Relaxed structures: Ti3V2C5

In Ti3V2C5, a fraction x of the V atoms was replaced by Mo. Every composition used one cell of 10 atoms with 2 of these sites, and the atoms and the lattice relaxed.

Ti3V2C5 (C2/m), relaxed in PBEsol (our DFT code):
{"group": "C2/m", "cell": {"a": 9.433, "b": 4.218, "c": 6.667, "beta": 134.97}, "sites": [["C", "2d", 0, 0.5, 0.5], ["C", "4i", 0.1035, 0, 0.9029], ["C", "4i", 0.196, 0.5, 0.293], ["Ti", "2c", 0, 0, 0.5], ["Ti", "4i", 0.1981, 0, 0.299], ["V", "4i", 0.1003, 0.5, 0.8984]]}

Ti3V2C5 (C2/m), relaxed in rMS-RPBEl (VASP):
{"group": "C2/m", "cell": {"a": 9.534, "b": 4.262, "c": 6.737, "beta": 134.97}, "sites": [["C", "2d", 0, 0.5, 0.5], ["C", "4i", 0.1035, 0, 0.304], ["C", "4i", 0.196, 0.5, 0.099], ["Ti", "2c", 0, 0, 0.5], ["Ti", "4i", 0.1981, 0, 0.0974], ["V", "4i", 0.1005, 0.5, 0.3029]]}

Ti3V2C5 (C2/m), relaxed in r2SCAN+SOC (our DFT code):
{"group": "C2/m", "cell": {"a": 9.504, "b": 4.249, "c": 6.716, "beta": 134.96}, "sites": [["C", "2d", 0, 0.5, 0.5], ["C", "4i", 0.1035, 0, 0.304], ["C", "4i", 0.1961, 0.5, 0.0992], ["Ti", "2c", 0, 0, 0.5], ["Ti", "4i", 0.1981, 0, 0.0974], ["V", "4i", 0.1006, 0.5, 0.3025]]}

Ti3V2C5 (C2/m), relaxed in HSE06 (our DFT code):
{"group": "C2/m", "cell": {"a": 9.439, "b": 4.217, "c": 6.67, "beta": 134.94}, "sites": [["C", "2d", 0, 0.5, 0.5], ["C", "4i", 0.1037, 0, 0.3043], ["C", "4i", 0.1958, 0.5, 0.099], ["Ti", "2c", 0, 0, 0.5], ["Ti", "4i", 0.1978, 0, 0.0969], ["V", "4i", 0.1007, 0.5, 0.3029]]}

Ti3V2C5 (C2/m), relaxed in HSEsol (our DFT code):
{"group": "C2/m", "cell": {"a": 9.383, "b": 4.193, "c": 6.63, "beta": 134.94}, "sites": [["C", "2d", 0, 0.5, 0.5], ["C", "4i", 0.1037, 0, 0.3044], ["C", "4i", 0.1957, 0.5, 0.099], ["Ti", "2c", 0, 0, 0.5], ["Ti", "4i", 0.1978, 0, 0.0968], ["V", "4i", 0.1006, 0.5, 0.3029]]}

Ti3V2C5 (C2/m), relaxed in WC (SIESTA):
{"group": "C2/m", "cell": {"a": 9.472, "b": 4.235, "c": 6.694, "beta": 134.97}, "sites": [["C", "2d", 0, 0.5, 0.5], ["C", "4i", 0.1032, 0, 0.3036], ["C", "4i", 0.1964, 0.5, 0.0993], ["Ti", "2c", 0, 0, 0.5], ["Ti", "4i", 0.1981, 0, 0.0974], ["V", "4i", 0.1003, 0.5, 0.3022]]}

Ti3VMoC5 (Cm), relaxed in PBEsol (our DFT code):
{"group": "Cm", "cell": {"a": 9.519, "b": 4.264, "c": 6.721, "beta": 134.91}, "sites": [["C", "2a", 0.0024, 0.5, 0.5085], ["C", "2a", 0.0982, 0, 0.9], ["C", "2a", 0.2017, 0.5, 0.2966], ["C", "2a", 0.3013, 0, 0.6992], ["C", "2a", 0.3969, 0.5, 0.0971], ["Mo", "2a", 0.3997, 0, 0.1013], ["Ti", "2a", 0.1995, 0, 0.3011], ["Ti", "2a", 0.3018, 0.5, 0.7002], ["Ti", "2a", 0.4994, 0.5, 0.5002], ["V", "2a", 0.0991, 0.5, 0.8959]]}

Ti3VMoC5 (Cm), relaxed in rMS-RPBEl (VASP):
{"group": "Cm", "cell": {"a": 9.609, "b": 4.306, "c": 6.786, "beta": 134.89}, "sites": [["C", "2a", 0.1031, 0, 0.3032], ["C", "2a", 0.199, 0.5, 0.0971], ["C", "2a", 0.2982, 0, 0.8931], ["C", "2a", 0.4018, 0.5, 0.7037], ["C", "2a", 0.4974, 0, 0.5037], ["Mo", "2a", 0.1008, 0.5, 0.3028], ["Ti", "2a", 0.0009, 0, 0.5016], ["Ti", "2a", 0.1979, 0, 0.0964], ["Ti", "2a", 0.3008, 0.5, 0.9027], ["V", "2a", 0.4001, 0, 0.6957]]}

Ti3VMoC5 (Cm), relaxed in r2SCAN+SOC (our DFT code):
{"group": "Cm", "cell": {"a": 9.584, "b": 4.297, "c": 6.768, "beta": 134.88}, "sites": [["C", "2a", 0.103, 0, 0.3029], ["C", "2a", 0.1991, 0.5, 0.0971], ["C", "2a", 0.2981, 0, 0.8932], ["C", "2a", 0.4018, 0.5, 0.7036], ["C", "2a", 0.4975, 0, 0.5039], ["Mo", "2a", 0.1009, 0.5, 0.3028], ["Ti", "2a", 0.0012, 0, 0.502], ["Ti", "2a", 0.1975, 0, 0.0959], ["Ti", "2a", 0.3006, 0.5, 0.9026], ["V", "2a", 0.4005, 0, 0.696]]}

Ti3VMoC5 (Cm), relaxed in HSE06 (our DFT code):
{"group": "Cm", "cell": {"a": 9.512, "b": 4.27, "c": 6.718, "beta": 134.83}, "sites": [["C", "2a", 0.1033, 0, 0.3033], ["C", "2a", 0.1993, 0.5, 0.0969], ["C", "2a", 0.2976, 0, 0.8922], ["C", "2a", 0.4022, 0.5, 0.7041], ["C", "2a", 0.4969, 0, 0.5045], ["Mo", "2a", 0.1011, 0.5, 0.3036], ["Ti", "2a", 0.0014, 0, 0.5019], ["Ti", "2a", 0.1973, 0, 0.0957], ["Ti", "2a", 0.301, 0.5, 0.9035], ["V", "2a", 0.3999, 0, 0.6943]]}

Ti3VMoC5 (Cm), relaxed in HSEsol (our DFT code):
{"group": "Cm", "cell": {"a": 9.459, "b": 4.246, "c": 6.68, "beta": 134.84}, "sites": [["C", "2a", 0.1033, 0, 0.3033], ["C", "2a", 0.1992, 0.5, 0.0966], ["C", "2a", 0.2975, 0, 0.892], ["C", "2a", 0.4023, 0.5, 0.7043], ["C", "2a", 0.4969, 0, 0.5045], ["Mo", "2a", 0.101, 0.5, 0.3034], ["Ti", "2a", 0.0013, 0, 0.5017], ["Ti", "2a", 0.1974, 0, 0.0959], ["Ti", "2a", 0.301, 0.5, 0.9034], ["V", "2a", 0.4, 0, 0.6947]]}

Ti3VMoC5 (Cm), relaxed in WC (SIESTA):
{"group": "Cm", "cell": {"a": 9.556, "b": 4.281, "c": 6.747, "beta": 134.91}, "sites": [["C", "2a", 0.1028, 0, 0.3028], ["C", "2a", 0.1991, 0.5, 0.0969], ["C", "2a", 0.2979, 0, 0.893], ["C", "2a", 0.4021, 0.5, 0.704], ["C", "2a", 0.4976, 0, 0.5037], ["Mo", "2a", 0.1004, 0.5, 0.302], ["Ti", "2a", 0.0006, 0, 0.5015], ["Ti", "2a", 0.1981, 0, 0.0965], ["Ti", "2a", 0.3004, 0.5, 0.902], ["V", "2a", 0.4009, 0, 0.6977]]}

Ti3Mo2C5 (C2/m), relaxed in r2SCAN+SOC (our DFT code):
{"group": "C2/m", "cell": {"a": 9.667, "b": 4.327, "c": 6.832, "beta": 134.83}, "sites": [["C", "2d", 0, 0.5, 0.5], ["C", "4i", 0.0975, 0, 0.9002], ["C", "4i", 0.2047, 0.5, 0.3049], ["Mo", "4i", 0.0983, 0.5, 0.8989], ["Ti", "2c", 0, 0, 0.5], ["Ti", "4i", 0.201, 0, 0.3033]]}

Ti3Mo2C5 (C2/m), relaxed in HSE06 (our DFT code):
{"group": "C2/m", "cell": {"a": 9.598, "b": 4.294, "c": 6.789, "beta": 134.77}, "sites": [["C", "2d", 0, 0.5, 0.5], ["C", "4i", 0.0972, 0, 0.9004], ["C", "4i", 0.2059, 0.5, 0.3064], ["Mo", "4i", 0.0994, 0.5, 0.9015], ["Ti", "2c", 0, 0, 0.5], ["Ti", "4i", 0.2014, 0, 0.304]]}

Ti3Mo2C5 (C2/m), relaxed in HSEsol (our DFT code):
{"group": "C2/m", "cell": {"a": 9.545, "b": 4.272, "c": 6.751, "beta": 134.77}, "sites": [["C", "2d", 0, 0.5, 0.5], ["C", "4i", 0.0971, 0, 0.9002], ["C", "4i", 0.2058, 0.5, 0.3065], ["Mo", "4i", 0.0991, 0.5, 0.901], ["Ti", "2c", 0, 0, 0.5], ["Ti", "4i", 0.2013, 0, 0.3039]]}

Ti3Mo2C5 (C2/m), relaxed in WC (SIESTA):
{"group": "C2/m", "cell": {"a": 9.63, "b": 4.315, "c": 6.809, "beta": 134.84}, "sites": [["C", "2d", 0, 0.5, 0.5], ["C", "4i", 0.0976, 0, 0.9001], ["C", "4i", 0.2046, 0.5, 0.3051], ["Mo", "4i", 0.0978, 0.5, 0.8986], ["Ti", "2c", 0, 0, 0.5], ["Ti", "4i", 0.2011, 0, 0.3031]]}
